Relaxed structures: Mg2CuAl

In Mg2CuAl, every Cu atom was replaced by Co, Zn or Ag. Each began in the structure of Mg2CuAl, and the atoms and the lattice relaxed within its symmetry.

Mg2CuAl (P63/mmc), relaxed in PBEsol (GPAW):
{"group": "P6_3/mmc", "cell": {"a": 4.354, "c": 8.412}, "sites": [["Al", "2b", 0, 0, 0.25], ["Cu", "2c", "1/3", "2/3", 0.25], ["Mg", "4f", "1/3", "2/3", 0.5804]]}

Mg2CuAl (P63/mmc), relaxed in AM05 (VASP):
{"group": "P6_3/mmc", "cell": {"a": 4.359, "c": 8.424}, "sites": [["Al", "2b", 0, 0, 0.25], ["Cu", "2c", "1/3", "2/3", 0.25], ["Mg", "4f", "1/3", "2/3", 0.5805]]}

Mg2CuAl (P63/mmc), relaxed in MS-PBEl (VASP):
{"group": "P6_3/mmc", "cell": {"a": 4.385, "c": 8.489}, "sites": [["Al", "2b", 0, 0, 0.25], ["Cu", "2c", "1/3", "2/3", 0.25], ["Mg", "4f", "1/3", "2/3", 0.5807]]}

Mg2CuAl (P63/mmc), relaxed in LDA (SIESTA):
{"group": "P6_3/mmc", "cell": {"a": 4.312, "c": 8.284}, "sites": [["Al", "2b", 0, 0, 0.25], ["Cu", "2c", "1/3", "2/3", 0.25], ["Mg", "4f", "1/3", "2/3", 0.58]]}

Mg2CoAl (P63/mmc), relaxed in PBEsol (GPAW):
{"group": "P6_3/mmc", "cell": {"a": 4.218, "c": 8.515}, "sites": [["Al", "2b", 0, 0, 0.25], ["Co", "2c", "1/3", "2/3", 0.25], ["Mg", "4f", "1/3", "2/3", 0.5803]]}

Mg2CoAl (P63/mmc), relaxed in AM05 (VASP):
{"group": "P6_3/mmc", "cell": {"a": 4.219, "c": 8.523}, "sites": [["Al", "2b", 0, 0, 0.25], ["Co", "2c", "1/3", "2/3", 0.25], ["Mg", "4f", "1/3", "2/3", 0.5804]]}

Mg2CoAl (P63/mmc), relaxed in MS-PBEl (VASP):
{"group": "P6_3/mmc", "cell": {"a": 4.246, "c": 8.599}, "sites": [["Al", "2b", 0, 0, 0.25], ["Co", "2c", "1/3", "2/3", 0.25], ["Mg", "4f", "1/3", "2/3", 0.5806]]}

Mg2CoAl (P63/mmc), relaxed in LDA (SIESTA):
{"group": "P6_3/mmc", "cell": {"a": 4.185, "c": 8.401}, "sites": [["Al", "2b", 0, 0, 0.25], ["Co", "2c", "1/3", "2/3", 0.25], ["Mg", "4f", "1/3", "2/3", 0.5799]]}

Mg2ZnAl (P63/mmc), unstable to distortion according to a learned potential, relaxed in PBEsol (GPAW):
{"group": "P6_3/mmc", "cell": {"a": 4.467, "c": 8.765}, "sites": [["Al", "2b", 0, 0, 0.25], ["Mg", "4f", "1/3", "2/3", 0.5804], ["Zn", "2c", "1/3", "2/3", 0.25]]}

Mg2ZnAl (P63/mmc), unstable to distortion according to a learned potential, relaxed in AM05 (VASP):
{"group": "P6_3/mmc", "cell": {"a": 4.464, "c": 8.786}, "sites": [["Al", "2b", 0, 0, 0.25], ["Mg", "4f", "1/3", "2/3", 0.5806], ["Zn", "2c", "1/3", "2/3", 0.25]]}

Mg2ZnAl (P63/mmc), unstable to distortion according to a learned potential, relaxed in MS-PBEl (VASP):
{"group": "P6_3/mmc", "cell": {"a": 4.503, "c": 8.921}, "sites": [["Al", "2b", 0, 0, 0.25], ["Mg", "4f", "1/3", "2/3", 0.5811], ["Zn", "2c", "1/3", "2/3", 0.25]]}

Mg2AgAl (P63/mmc), relaxed in PBEsol (GPAW):
{"group": "P6_3/mmc", "cell": {"a": 4.518, "c": 8.617}, "sites": [["Ag", "2c", "1/3", "2/3", 0.25], ["Al", "2b", 0, 0, 0.25], ["Mg", "4f", "1/3", "2/3", 0.581]]}

Mg2AgAl (P63/mmc), relaxed in AM05 (VASP):
{"group": "P6_3/mmc", "cell": {"a": 4.52, "c": 8.625}, "sites": [["Ag", "2c", "1/3", "2/3", 0.25], ["Al", "2b", 0, 0, 0.25], ["Mg", "4f", "1/3", "2/3", 0.5812]]}

Mg2AgAl (P63/mmc), relaxed in MS-PBEl (VASP):
{"group": "P6_3/mmc", "cell": {"a": 4.55, "c": 8.71}, "sites": [["Ag", "2c", "1/3", "2/3", 0.25], ["Al", "2b", 0, 0, 0.25], ["Mg", "4f", "1/3", "2/3", 0.5812]]}

Mg2AgAl (P63/mmc), relaxed in LDA (SIESTA):
{"group": "P6_3/mmc", "cell": {"a": 4.482, "c": 8.514}, "sites": [["Ag", "2c", "1/3", "2/3", 0.25], ["Al", "2b", 0, 0, 0.25], ["Mg", "4f", "1/3", "2/3", 0.5805]]}

Mg2AgAl (P63/mmc), held on the lattice of Mg2CuAl, relaxed in r2SCAN (VASP):
{"group": "P6_3/mmc", "cell": {"a": 4.355, "c": 8.423}, "sites": [["Ag", "2c", "1/3", "2/3", 0.25], ["Al", "2b", 0, 0, 0.25], ["Mg", "4f", "1/3", "2/3", 0.5812]]}

Mg2AgAl (P63/mmc), held on the lattice of Mg2CuAl, relaxed in PBEsol (GPAW):
{"group": "P6_3/mmc", "cell": {"a": 4.354, "c": 8.412}, "sites": [["Ag", "2c", "1/3", "2/3", 0.25], ["Al", "2b", 0, 0, 0.25], ["Mg", "4f", "1/3", "2/3", 0.5803]]}

Mg2AgAl (P63/mmc), held on the lattice of Mg2CuAl, relaxed in AM05 (VASP):
{"group": "P6_3/mmc", "cell": {"a": 4.359, "c": 8.424}, "sites": [["Ag", "2c", "1/3", "2/3", 0.25], ["Al", "2b", 0, 0, 0.25], ["Mg", "4f", "1/3", "2/3", 0.5804]]}

Mg2AgAl (P63/mmc), held on the lattice of Mg2CuAl, relaxed in MS-PBEl (VASP):
{"group": "P6_3/mmc", "cell": {"a": 4.385, "c": 8.49}, "sites": [["Ag", "2c", "1/3", "2/3", 0.25], ["Al", "2b", 0, 0, 0.25], ["Mg", "4f", "1/3", "2/3", 0.5804]]}

Mg2AgAl (P63/mmc), held on the lattice of Mg2CuAl, relaxed in LDA (SIESTA):
{"group": "P6_3/mmc", "cell": {"a": 4.312, "c": 8.284}, "sites": [["Ag", "2c", "1/3", "2/3", 0.25], ["Al", "2b", 0, 0, 0.25], ["Mg", "4f", "1/3", "2/3", 0.5799]]}
